Relaxed structures: KTe

In KTe, one Te atom in 16 was replaced by Sb or I. All runs used one cell of 32 atoms, in which the atoms and the lattice relaxed.

KTe (P63/mmc), relaxed in r2SCAN (our DFT code):
{"group": "P6_3/mmc", "cell": {"a": 5.605, "c": 12.383}, "sites": [["K", "2a", 0, 0, 0], ["K", "2c", "1/3", "2/3", 0.25], ["Te", "4f", "1/3", "2/3", 0.6364]]}

Sb substituting for Te in KTe (P63/mmc), 1 in 16, spin-polarized, relaxed in r2SCAN (our DFT code):
{"group": "P3m1", "cell": {"a": 11.226, "c": 12.377}, "sites": [["K", "1a", 0, 0, 0.2503], ["K", "1b", "1/3", "2/3", 0.0015], ["K", "1b", "1/3", "2/3", 0.4996], ["K", "1c", "2/3", "1/3", 0.7514], ["K", "3d", 0.0003, 0.5002, 0.25], ["K", "3d", 0.1689, 0.3377, 0.7505], ["K", "3d", 0.3308, 0.1654, 0.0006], ["K", "3d", 0.3373, 0.1686, 0.4981], ["Sb", "1a", 0, 0, 0.6321], ["Te", "1a", 0, 0, 0.8576], ["Te", "1c", "2/3", "1/3", 0.1347], ["Te", "1c", "2/3", "1/3", 0.3619], ["Te", "3d", 0.166, 0.3321, 0.3651], ["Te", "3d", 0.1673, 0.3346, 0.1373], ["Te", "3d", 0.5002, 0.0003, 0.6374], ["Te", "3d", 0.5004, 0.0008, 0.8647]]}

Sb substituting for Te in KTe (P63/mmc), 1 in 16, spin-polarized, relaxed in PBEsol (our DFT code):
{"group": "P3m1", "cell": {"a": 11.132, "c": 11.934}, "sites": [["K", "1a", 0, 0, 0.2498], ["K", "1b", "1/3", "2/3", 0.0013], ["K", "1b", "1/3", "2/3", 0.4996], ["K", "1c", "2/3", "1/3", 0.7525], ["K", "3d", 0.0002, 0.5001, 0.2507], ["K", "3d", 0.1687, 0.3373, 0.7495], ["K", "3d", 0.3291, 0.1646, 0.0003], ["K", "3d", 0.3391, 0.1696, 0.4986], ["Sb", "1a", 0, 0, 0.6216], ["Te", "1a", 0, 0, 0.8562], ["Te", "1c", "2/3", "1/3", 0.1297], ["Te", "1c", "2/3", "1/3", 0.3649], ["Te", "3d", 0, 0.5, 0.6342], ["Te", "3d", 0.1647, 0.3295, 0.3708], ["Te", "3d", 0.1681, 0.3362, 0.1345], ["Te", "3d", 0.5004, 0.0008, 0.8695]]}

Sb substituting for Te in KTe (P63/mmc), 1 in 16, spin-polarized, relaxed in HSE06 (VASP):
{"group": "P3m1", "cell": {"a": 11.262, "c": 12.495}, "sites": [["K", "1a", 0, 0, 0.2506], ["K", "1b", "1/3", "2/3", 0.002], ["K", "1b", "1/3", "2/3", 0.4996], ["K", "1c", "2/3", "1/3", 0.7515], ["K", "3d", 0.0005, 0.5002, 0.2495], ["K", "3d", 0.169, 0.338, 0.7514], ["K", "3d", 0.3307, 0.1653, 0.0005], ["K", "3d", 0.338, 0.169, 0.4974], ["Sb", "1a", 0, 0, 0.634], ["Te", "1a", 0, 0, 0.8563], ["Te", "1c", "2/3", "1/3", 0.1364], ["Te", "1c", "2/3", "1/3", 0.3597], ["Te", "3d", 0.1663, 0.3327, 0.3629], ["Te", "3d", 0.1672, 0.3343, 0.1392], ["Te", "3d", 0.5001, 0.0003, 0.6395], ["Te", "3d", 0.5004, 0.0008, 0.863]]}

I substituting for Te in KTe (P63/mmc), 1 in 16, relaxed in r2SCAN (our DFT code):
{"group": "P3m1", "cell": {"a": 11.151, "c": 12.594}, "sites": [["I", "1a", 0, 0, 0.5967], ["K", "1a", 0, 0, 0.2487], ["K", "1b", "1/3", "2/3", 0.5068], ["K", "1b", "1/3", "2/3", 0.9944], ["K", "1c", "2/3", "1/3", 0.7503], ["K", "3d", 0.0003, 0.5002, 0.2476], ["K", "3d", 0.1558, 0.3117, 0.7564], ["K", "3d", 0.3358, 0.1679, 0.0036], ["K", "3d", 0.3379, 0.169, 0.4927], ["Te", "1a", 0, 0, 0.9064], ["Te", "1c", "2/3", "1/3", 0.1373], ["Te", "1c", "2/3", "1/3", 0.3603], ["Te", "3d", 0.0011, 0.5005, 0.8616], ["Te", "3d", 0.0018, 0.5009, 0.6387], ["Te", "3d", 0.1668, 0.3336, 0.1384], ["Te", "3d", 0.1699, 0.3397, 0.3607]]}

I substituting for Te in KTe (P63/mmc), 1 in 16, relaxed in PBEsol (our DFT code):
{"group": "P3m1", "cell": {"a": 11.065, "c": 12.144}, "sites": [["I", "1a", 0, 0, 0.5967], ["K", "1a", 0, 0, 0.2505], ["K", "1b", "1/3", "2/3", 0.5071], ["K", "1b", "1/3", "2/3", 0.9958], ["K", "1c", "2/3", "1/3", 0.7498], ["K", "3d", 0.0008, 0.5004, 0.247], ["K", "3d", 0.1569, 0.3137, 0.7568], ["K", "3d", 0.3359, 0.1679, 0.0033], ["K", "3d", 0.337, 0.1685, 0.4924], ["Te", "1a", 0, 0, 0.9079], ["Te", "1c", "2/3", "1/3", 0.1331], ["Te", "1c", "2/3", "1/3", 0.3639], ["Te", "3d", 0.0006, 0.5003, 0.8652], ["Te", "3d", 0.0014, 0.5007, 0.6345], ["Te", "3d", 0.1655, 0.3309, 0.1345], ["Te", "3d", 0.1706, 0.3412, 0.3648]]}

I substituting for Te in KTe (P63/mmc), 1 in 16, relaxed in HSE06 (VASP):
{"group": "P3m1", "cell": {"a": 11.197, "c": 12.639}, "sites": [["I", "1a", 0, 0, 0.6027], ["K", "1a", 0, 0, 0.2484], ["K", "1b", "1/3", "2/3", 0.5067], ["K", "1b", "1/3", "2/3", 0.9942], ["K", "1c", "2/3", "1/3", 0.7499], ["K", "3d", 0.0007, 0.5004, 0.2478], ["K", "3d", 0.1576, 0.3153, 0.7569], ["K", "3d", 0.3358, 0.1679, 0.0033], ["K", "3d", 0.3376, 0.1688, 0.4926], ["Te", "1a", 0, 0, 0.9024], ["Te", "1c", "2/3", "1/3", 0.1389], ["Te", "1c", "2/3", "1/3", 0.3593], ["Te", "3d", 0.0008, 0.5004, 0.8603], ["Te", "3d", 0.0017, 0.5008, 0.6398], ["Te", "3d", 0.1666, 0.3332, 0.1393], ["Te", "3d", 0.1691, 0.3382, 0.3593]]}
